Relaxed structures: Ge4SF6

Hydrostatic pressure was applied to Ge4SF6. The atoms and the lattice relaxed at each pressure.

Ge4SF6 (R3), relaxed in rVV10 (our DFT code):
{"group": "R3", "cell": {"a": 8.277, "c": 9.622}, "sites": [["F", "9b", 0.0351, 0.212, 0.1188], ["F", "9b", 0.0504, 0.6714, 0.566], ["Ge", "3a", 0, 0, 0.991], ["Ge", "9b", 0.0086, 0.5052, 0.9735], ["S", "3a", 0, 0, 0.4034]]}

Ge4SF6 (R3), relaxed in HSE06+D3(BJ) (our DFT code):
{"group": "R3", "cell": {"a": 8.366, "c": 9.856}, "sites": [["F", "9b", 0.0084, 0.7052, 0.9067], ["F", "9b", 0.0386, 0.2011, 0.1189], ["Ge", "3a", 0, 0, 0.9973], ["Ge", "9b", 0.0206, 0.5061, 0.9664], ["S", "3a", 0, 0, 0.3959]]}

Ge4SF6 (R3), relaxed in LDA (CP2K):
{"group": "R3", "cell": {"a": 8.078, "c": 9.046}, "sites": [["F", "9b", 0.033, 0.2081, 0.116], ["F", "9b", 0.0446, 0.668, 0.5644], ["Ge", "3a", 0, 0, 0.9832], ["Ge", "9b", 0.0076, 0.5032, 0.9779], ["S", "3a", 0, 0, 0.4113]]}

Ge4SF6 (R3), at 1.5 GPa, relaxed in r2SCAN+D3(BJ) (our DFT code):
{"group": "R3", "cell": {"a": 8.285, "c": 9.105}, "sites": [["F", "9b", 0.0061, 0.7041, 0.9022], ["F", "9b", 0.0327, 0.1988, 0.1144], ["Ge", "3a", 0, 0, 0.9829], ["Ge", "9b", 0.0162, 0.5039, 0.9753], ["S", "3a", 0, 0, 0.4106]]}

Ge4SF6 (R3), at 1.5 GPa, relaxed in rVV10 (our DFT code):
{"group": "R3", "cell": {"a": 8.164, "c": 9.337}, "sites": [["F", "9b", 0.0316, 0.2132, 0.1174], ["F", "9b", 0.0521, 0.674, 0.5638], ["Ge", "3a", 0, 0, 0.9851], ["Ge", "9b", 0.0035, 0.5002, 0.9777], ["S", "3a", 0, 0, 0.4072]]}

Ge4SF6 (R3), at 1.5 GPa, relaxed in HSE06+D3(BJ) (VASP):
{"group": "R3", "cell": {"a": 8.258, "c": 9.205}, "sites": [["F", "9b", 0.0024, 0.703, 0.9015], ["F", "9b", 0.0332, 0.2015, 0.1155], ["Ge", "3a", 0, 0, 0.9844], ["Ge", "9b", 0.0137, 0.5026, 0.9755], ["S", "3a", 0, 0, 0.4074]]}

Ge4SF6 (R3), at 1.5 GPa, relaxed in LDA (CP2K):
{"group": "R3", "cell": {"a": 7.997, "c": 8.802}, "sites": [["F", "9b", 0.0295, 0.2078, 0.1141], ["F", "9b", 0.0454, 0.67, 0.5631], ["Ge", "3a", 0, 0, 0.9774], ["Ge", "9b", 0.0038, 0.4988, 0.9815], ["S", "3a", 0, 0, 0.4153]]}

Ge4SF6 (R3), at 3 GPa, relaxed in r2SCAN+D3(BJ) (our DFT code):
{"group": "R3", "cell": {"a": 8.175, "c": 8.916}, "sites": [["F", "9b", 0.0036, 0.7047, 0.9016], ["F", "9b", 0.0307, 0.1997, 0.1133], ["Ge", "3a", 0, 0, 0.978], ["Ge", "9b", 0.0115, 0.5003, 0.9777], ["S", "3a", 0, 0, 0.4133]]}

Ge4SF6 (R3), at 3 GPa, relaxed in rVV10 (our DFT code):
{"group": "R3", "cell": {"a": 8.073, "c": 9.168}, "sites": [["F", "9b", 0.0293, 0.214, 0.1166], ["F", "9b", 0.0531, 0.6754, 0.5628], ["Ge", "3a", 0, 0, 0.9812], ["Ge", "9b", 0.1631, 0.3338, 0.3136], ["S", "3a", 0, 0, 0.4088]]}

Ge4SF6 (R3), at 3 GPa, relaxed in HSE06+D3(BJ) (our DFT code):
{"group": "R3", "cell": {"a": 8.126, "c": 9.134}, "sites": [["F", "9b", 0.0002, 0.7049, 0.9021], ["F", "9b", 0.0324, 0.2028, 0.1153], ["Ge", "3a", 0, 0, 0.9826], ["Ge", "9b", 0.0085, 0.4992, 0.9756], ["S", "3a", 0, 0, 0.4075]]}

Ge4SF6 (R3), at 3 GPa, relaxed in LDA (CP2K):
{"group": "R3", "cell": {"a": 7.919, "c": 8.67}, "sites": [["F", "9b", 0.0281, 0.2085, 0.1133], ["F", "9b", 0.0462, 0.6706, 0.5626], ["Ge", "3a", 0, 0, 0.9737], ["Ge", "9b", 0.0004, 0.4952, 0.9836], ["S", "3a", 0, 0, 0.4169]]}

Ge4SF6 (R3), at 4.5 GPa, relaxed in r2SCAN+D3(BJ) (our DFT code):
{"group": "R3", "cell": {"a": 8.087, "c": 8.776}, "sites": [["F", "9b", 0.0021, 0.7053, 0.9013], ["F", "9b", 0.0292, 0.2002, 0.1126], ["Ge", "3a", 0, 0, 0.9739], ["Ge", "9b", 0.0079, 0.4973, 0.9794], ["S", "3a", 0, 0, 0.4152]]}

Ge4SF6 (R3), at 4.5 GPa, relaxed in rVV10 (our DFT code):
{"group": "R3", "cell": {"a": 7.997, "c": 9.044}, "sites": [["F", "9b", 0.0276, 0.2146, 0.116], ["F", "9b", 0.0536, 0.6761, 0.5621], ["Ge", "3a", 0, 0, 0.9781], ["Ge", "9b", 0.1629, 0.3371, 0.3156], ["S", "3a", 0, 0, 0.4097]]}

Ge4SF6 (R3), at 4.5 GPa, relaxed in HSE06+D3(BJ) (VASP):
{"group": "R3", "cell": {"a": 7.978, "c": 9.098}, "sites": [["F", "9b", 0.0321, 0.2058, 0.1158], ["F", "9b", 0.0438, 0.6698, 0.5693], ["Ge", "3a", 0, 0, 0.9791], ["Ge", "9b", 0.0021, 0.4944, 0.9763], ["S", "3a", 0, 0, 0.4059]]}

Ge4SF6 (R3), at 4.5 GPa, relaxed in LDA (CP2K):
{"group": "R3", "cell": {"a": 7.853, "c": 8.564}, "sites": [["F", "9b", 0.0266, 0.209, 0.1127], ["F", "9b", 0.0465, 0.6708, 0.5623], ["Ge", "3a", 0, 0, 0.9707], ["Ge", "9b", 0.1613, 0.3359, 0.3186], ["S", "3a", 0, 0, 0.4179]]}

Ge4SF6 (R3), at 6 GPa, relaxed in r2SCAN+D3(BJ) (our DFT code):
{"group": "R3", "cell": {"a": 8.092, "c": 8.413}, "sites": [["F", "9b", 0.003, 0.7039, 0.8992], ["F", "9b", 0.0257, 0.1975, 0.1093], ["Ge", "3a", 0, 0, 0.9656], ["Ge", "9b", 0.0084, 0.4967, 0.9848], ["S", "3a", 0, 0, 0.4237]]}

Ge4SF6 (R3), at 6 GPa, relaxed in rVV10 (our DFT code) (doubtful: it relaxed to a cell whose proportions differ from the given one's by over 8%):
{"group": "R3", "cell": {"a": 7.929, "c": 8.949}, "sites": [["F", "9b", 0.0262, 0.2151, 0.1156], ["F", "9b", 0.0539, 0.6764, 0.5617], ["Ge", "3a", 0, 0, 0.9756], ["Ge", "9b", 0.1627, 0.34, 0.3171], ["S", "3a", 0, 0, 0.4101]]}

Ge4SF6 (R3), at 6 GPa, relaxed in HSE06+D3(BJ) (VASP) (doubtful: it relaxed to a cell whose proportions differ from the given one's by over 8%):
{"group": "R3", "cell": {"a": 7.908, "c": 8.979}, "sites": [["F", "9b", 0.031, 0.2063, 0.1155], ["F", "9b", 0.0451, 0.6706, 0.569], ["Ge", "3a", 0, 0, 0.9759], ["Ge", "9b", 0.1592, 0.3341, 0.311], ["S", "3a", 0, 0, 0.407]]}

Ge4SF6 (R3), at 6 GPa, relaxed in LDA (CP2K):
{"group": "R3", "cell": {"a": 7.809, "c": 8.449}, "sites": [["F", "9b", 0.025, 0.2084, 0.1116], ["F", "9b", 0.0463, 0.6707, 0.5622], ["Ge", "3a", 0, 0, 0.9675], ["Ge", "9b", 0.1608, 0.3379, 0.3203], ["S", "3a", 0, 0, 0.4195]]}
